Relaxed structures from a DFT study of Y on Zr's site in ZrSiO4 (I41/amd)

They can include metastable forms and reference structures, such as a clean host or a free molecule. Learned potentials proposed many of the starting structures, and made any amorphous part.

A periodic cell (O64Si16YZr15, net moment 1 μB), relaxed in HSE06:
96
Lattice="6.6226 -6.6226 5.988 6.6226 6.6226 5.988 -6.6226 -6.6226 5.988" pbc="T T T"
O -1.219 -1.67 2.666
O 1.22 -1.67 2.667
Si 0 -1.657 3.738
Zr 3.299 1.647 3.728
O 3.308 -2.873 4.155
O 3.294 -0.439 4.15
O 0 -2.888 4.798
O 0 -0.437 4.807
Si 3.269 -1.654 5.232
Zr 0 -4.966 5.279
O -4.526 -4.976 5.651
O -2.095 -4.966 5.661
O 2.096 -4.966 5.66
O 4.526 -4.976 5.651
O 4.57 1.611 5.705
O 2.119 1.656 5.651
O 2.04 -1.663 6.289
O 4.436 -1.633 6.337
Si -3.315 -4.969 6.732
Si 3.315 -4.968 6.732
Y 6.624 -1.748 6.721
Zr 0 -1.648 6.731
Si 3.316 1.648 6.744
Zr 6.624 4.988 6.721
O 6.623 -3.874 7.131
O 0.001 -3.749 7.15
O 6.623 2.919 7.142
O 6.623 -6.253 7.179
O 0.001 -6.174 7.164
O 6.622 0.517 7.226
O -3.316 -6.184 7.807
O 3.316 -6.184 7.807
O -3.319 -3.758 7.813
O 3.319 -3.758 7.813
O 3.298 0.443 7.827
O 3.311 2.871 7.808
Zr -3.311 -8.282 8.224
Zr 3.311 -8.282 8.227
Si 0 -4.955 8.228
Si 6.623 -5.032 8.24
Zr 3.315 -1.657 8.226
Si 6.623 1.812 8.292
O -1.219 -8.265 8.628
O 1.22 -8.265 8.627
O -1.217 -1.647 8.646
O 1.217 -1.647 8.646
O 5.368 -1.648 8.739
O 7.878 -1.647 8.739
O 5.409 -4.989 9.317
O 7.837 -4.989 9.318
O -1.221 -4.938 9.298
O 1.222 -4.938 9.297
O 5.394 1.693 9.304
O 7.852 1.692 9.304
Si 0 -8.266 9.707
Zr 3.325 -4.976 9.717
Si 0 -1.643 9.715
Zr 3.28 1.653 9.735
Zr 9.966 1.653 9.732
Si 6.623 -1.647 9.756
O 3.315 -9.496 10.144
O 3.33 -7.061 10.138
O 3.282 -2.892 10.163
O 9.964 -2.892 10.163
O 3.297 -0.44 10.156
O 9.95 -0.44 10.156
O 0 -9.542 10.701
O 0 -7.013 10.732
O 0 -2.868 10.782
O 6.623 -2.873 10.827
O 0 -0.436 10.799
O 6.623 -0.42 10.827
Zr 0.001 -11.589 11.219
Si 3.355 -8.276 11.22
Zr 6.623 -4.967 11.231
Zr 0.001 -4.946 11.155
Si 3.307 -1.662 11.223
Si 9.939 -1.662 11.223
O 4.506 -4.966 11.639
O 2.054 -5.011 11.692
O 2.187 -8.255 12.324
O 4.584 -8.286 12.276
O 2.094 -1.661 12.302
O 4.527 -1.658 12.294
O 8.72 -1.658 12.294
O 11.151 -1.661 12.303
Si 3.307 -4.975 12.732
Zr 6.623 -1.656 12.725
O 6.623 -6.173 13.127
O 6.624 -3.752 13.145
O 3.325 -6.18 13.815
O 3.312 -3.752 13.796
Zr 3.309 -8.279 14.212
Si 6.623 -4.969 14.215
O 5.405 -4.988 15.285
O 7.841 -4.988 15.285

A periodic cell (O64Si16YZr15, charge +1), relaxed in DD-RSH-CAM:
96
Lattice="6.6226 -6.6226 5.988 6.6226 6.6226 5.988 -6.6226 -6.6226 5.988" pbc="T T T"
O -1.188 -1.699 2.652
O 1.225 -1.665 2.715
Si -0.014 -1.674 3.755
Zr 3.308 1.637 3.76
O 3.293 -2.849 4.159
O 3.271 -0.442 4.166
O -0.077 -2.868 4.849
O -0.085 -0.476 4.842
Zr -0.01 -4.98 5.245
Si 3.212 -1.649 5.238
O 2.092 -4.911 5.65
O -4.517 -4.946 5.668
O -2.106 -4.94 5.672
O 4.514 -4.941 5.651
O 2.111 1.645 5.673
O 4.534 1.63 5.658
O 1.986 -1.667 6.288
O 4.368 -1.611 6.342
Si 3.304 -4.931 6.721
Zr -0.01 -1.674 6.729
Si 3.327 1.642 6.741
Si -3.313 -4.938 6.751
Y 6.448 -1.744 6.838
Zr 6.666 4.966 6.766
O 6.603 0.525 7.085
O 6.623 -6.254 7.201
O 0.041 -6.186 7.166
O 6.649 -3.884 7.159
O -0.049 -3.763 7.187
O 6.64 2.904 7.171
O -3.291 -6.153 7.827
O 3.305 -6.152 7.763
O -3.35 -3.73 7.838
O 3.315 -3.732 7.817
O 3.297 0.445 7.832
O 3.353 2.857 7.801
Zr 3.374 -8.272 8.152
Si 0.011 -4.987 8.249
Si 6.614 1.664 8.225
Zr -3.301 -8.261 8.26
Si 6.638 -5.038 8.263
Zr 3.289 -1.631 8.276
O 1.278 -8.435 8.56
O -1.143 -8.187 8.735
O -1.197 -1.657 8.654
O 1.208 -1.661 8.652
O 7.882 -1.672 8.694
O 5.367 -1.67 8.793
O 5.425 -4.967 9.328
O 7.836 -5.022 9.347
O 1.226 -4.944 9.318
O 5.409 1.645 9.309
O 7.816 1.661 9.31
O -1.166 -5.055 9.367
Si 0.125 -8.49 9.652
Zr 3.332 -4.912 9.708
Si 0.018 -1.65 9.73
Zr 3.305 1.656 9.733
Zr 9.927 1.684 9.73
Si 6.654 -1.667 9.762
O 3.441 -7.01 9.996
O 3.268 -9.458 10.11
O 10.002 -2.867 10.185
O 3.299 -2.844 10.183
O 3.295 -0.429 10.186
O 9.981 -0.437 10.182
O -0.052 -9.606 10.746
O 0.664 -7.254 10.775
O 0.014 -2.857 10.81
O 6.668 -2.874 10.841
O 0.018 -0.462 10.813
O 6.664 -0.454 10.83
Si 3.246 -8.174 11.046
Zr -0.004 -11.64 11.246
Zr 6.62 -4.98 11.248
Si 9.977 -1.65 11.245
Zr 0.037 -4.859 11.264
Si 3.333 -1.637 11.259
O 1.669 -7.827 11.624
O 2.117 -4.945 11.649
O 4.523 -4.981 11.664
O 8.761 -1.65 12.285
O 11.187 -1.652 12.305
O 2.132 -1.647 12.345
O 4.545 -1.645 12.335
O 4.124 -8.249 12.362
Si 3.315 -4.966 12.739
Zr 6.653 -1.664 12.705
O 6.607 -6.206 13.143
O 6.593 -3.78 13.163
O 3.252 -6.178 13.819
O 3.336 -3.75 13.814
Si 6.61 -5.001 14.228
Zr 3.35 -8.26 14.371
O 5.396 -5.03 15.289
O 7.83 -4.994 15.291

A periodic cell (O64Si16YZr15, charge -1), relaxed in DD-RSH-CAM:
96
Lattice="6.6226 -6.6226 5.988 6.6226 6.6226 5.988 -6.6226 -6.6226 5.988" pbc="T T T"
O -1.213 -1.656 2.674
O 1.213 -1.656 2.674
Si 0 -1.657 3.742
Zr 3.314 1.658 3.742
O 3.292 -2.865 4.155
O 3.293 -0.448 4.155
O 0 -2.87 4.809
O 0 -0.443 4.81
Zr 0.001 -4.964 5.245
Si 3.26 -1.656 5.234
O -4.513 -4.97 5.655
O -2.101 -4.966 5.664
O 2.101 -4.966 5.664
O 4.514 -4.97 5.656
O 2.102 1.653 5.664
O 4.514 1.657 5.656
O 2.038 -1.656 6.29
O 4.415 -1.656 6.337
Si -3.311 -4.968 6.736
Si 3.312 -4.968 6.736
Zr 0.001 -1.657 6.745
Y 6.623 -1.656 6.737
Si 3.312 1.655 6.736
Zr 6.622 4.966 6.726
O 6.623 -3.864 7.134
O 6.623 0.551 7.133
O 0 -6.173 7.166
O 6.623 -6.241 7.181
O 0 -3.762 7.153
O 6.623 2.929 7.182
O -3.313 -6.178 7.807
O 3.314 -6.178 7.808
O -3.309 -3.765 7.816
O 3.309 -3.765 7.816
O 3.309 0.452 7.816
O 3.313 2.865 7.808
Zr -3.315 -8.279 8.227
Zr 3.316 -8.279 8.225
Si 0 -4.963 8.236
Si 6.623 -5.019 8.237
Zr 3.324 -1.657 8.23
Si 6.623 1.707 8.237
O -1.213 -8.28 8.623
O 1.214 -8.28 8.623
O -1.21 -1.657 8.658
O 1.211 -1.657 8.658
O 5.369 -1.657 8.756
O 7.877 -1.656 8.756
O -1.216 -4.951 9.3
O 1.216 -4.95 9.3
O 5.415 -4.987 9.317
O 7.831 -4.987 9.317
O 5.415 1.674 9.317
O 7.831 1.674 9.316
Si 0 -8.279 9.7
Zr 3.309 -4.965 9.729
Si 0 -1.657 9.73
Zr 3.309 1.652 9.729
Zr 9.937 1.652 9.731
Si 6.623 -1.657 9.759
O 3.331 -9.487 10.143
O 3.33 -7.071 10.143
O 3.294 -2.873 10.16
O 9.951 -2.873 10.16
O 3.294 -0.44 10.16
O 9.952 -0.441 10.16
O 0 -9.533 10.704
O 0.001 -7.025 10.704
O 0 -2.868 10.802
O 6.623 -2.87 10.837
O 0 -0.446 10.801
O 6.622 -0.444 10.836
Zr 0 -11.579 11.23
Si 3.364 -8.279 11.223
Zr 0 -4.98 11.229
Zr 6.624 -4.972 11.232
Si 3.307 -1.657 11.223
Si 9.939 -1.656 11.223
O 2.109 -4.965 11.643
O 4.522 -4.97 11.652
O 2.208 -8.279 12.326
O 4.585 -8.279 12.278
O 2.105 -1.657 12.306
O 4.516 -1.657 12.294
O 8.729 -1.656 12.293
O 11.141 -1.657 12.306
Si 3.311 -4.968 12.724
Zr 6.624 -1.656 12.724
O 6.623 -6.174 13.142
O 6.623 -3.763 13.154
O 3.314 -6.17 13.804
O 3.31 -3.758 13.796
Zr 3.299 -8.279 14.219
Si 6.623 -4.973 14.225
O 5.407 -4.985 15.287
O 7.839 -4.985 15.288

A periodic cell (O64Si16YZr15, net moment 1 μB), relaxed in DD-RSH-CAM:
96
Lattice="6.6226 -6.6226 5.988 6.6226 6.6226 5.988 -6.6226 -6.6226 5.988" pbc="T T T"
O -1.21 -1.672 2.668
O 1.211 -1.672 2.669
Si 0 -1.654 3.74
Zr 3.298 1.65 3.726
O 3.309 -2.865 4.154
O 3.296 -0.445 4.151
O 0 -2.877 4.799
O 0 -0.441 4.807
Si 3.27 -1.654 5.231
Zr 0 -4.965 5.285
O -4.522 -4.977 5.651
O -2.103 -4.968 5.665
O 2.104 -4.968 5.664
O 4.522 -4.977 5.651
O 4.569 1.614 5.7
O 2.13 1.655 5.65
O 2.046 -1.659 6.285
O 4.429 -1.638 6.337
Si -3.317 -4.969 6.732
Si 3.318 -4.969 6.732
Y 6.623 -1.767 6.723
Zr 0 -1.648 6.731
Si 3.325 1.649 6.74
Zr 6.623 4.988 6.721
O 6.623 -3.892 7.131
O 0.001 -3.757 7.147
O 6.623 2.912 7.147
O 6.623 -6.255 7.188
O 0.001 -6.165 7.163
O 6.623 0.513 7.251
O -3.319 -6.177 7.807
O 3.32 -6.176 7.807
O -3.322 -3.767 7.813
O 3.322 -3.767 7.813
O 3.314 0.452 7.825
O 3.315 2.863 7.807
Zr -3.31 -8.28 8.225
Zr 3.311 -8.28 8.226
Si 0 -4.955 8.225
Si 6.623 -5.039 8.244
Zr 3.318 -1.661 8.228
Si 6.623 1.843 8.315
O -1.211 -8.265 8.625
O 1.211 -8.265 8.625
O -1.21 -1.645 8.646
O 1.21 -1.644 8.646
O 5.375 -1.653 8.738
O 7.871 -1.653 8.739
O 5.416 -4.992 9.319
O 7.83 -4.992 9.319
O -1.212 -4.938 9.294
O 1.213 -4.938 9.294
O 5.4 1.705 9.312
O 7.846 1.704 9.312
Si 0 -8.265 9.705
Zr 3.326 -4.973 9.715
Si 0 -1.644 9.712
Zr 3.282 1.654 9.738
Zr 9.964 1.654 9.737
Si 6.623 -1.648 9.753
O 3.314 -9.487 10.142
O 3.328 -7.068 10.139
O 3.283 -2.884 10.163
O 9.963 -2.884 10.163
O 3.296 -0.446 10.155
O 9.95 -0.446 10.155
O 0 -9.535 10.699
O 0 -7.022 10.733
O 0 -2.863 10.777
O 6.623 -2.864 10.829
O 0 -0.443 10.794
O 6.623 -0.43 10.826
Zr 0.001 -4.942 11.132
Zr 0.001 -11.593 11.217
Si 3.353 -8.276 11.219
Zr 6.623 -4.965 11.232
Si 3.306 -1.661 11.221
Si 9.94 -1.661 11.221
O 4.494 -4.967 11.639
O 2.054 -5.008 11.688
O 2.194 -8.261 12.325
O 4.577 -8.281 12.272
O 2.1 -1.661 12.301
O 4.516 -1.658 12.293
O 8.73 -1.658 12.293
O 11.146 -1.661 12.302
Si 3.299 -4.973 12.728
Zr 6.623 -1.655 12.723
O 6.623 -6.164 13.125
O 6.623 -3.759 13.143
O 3.309 -6.171 13.813
O 3.308 -3.759 13.795
Zr 3.306 -8.283 14.215
Si 6.623 -4.968 14.213
O 5.413 -4.989 15.282
O 7.833 -4.989 15.282
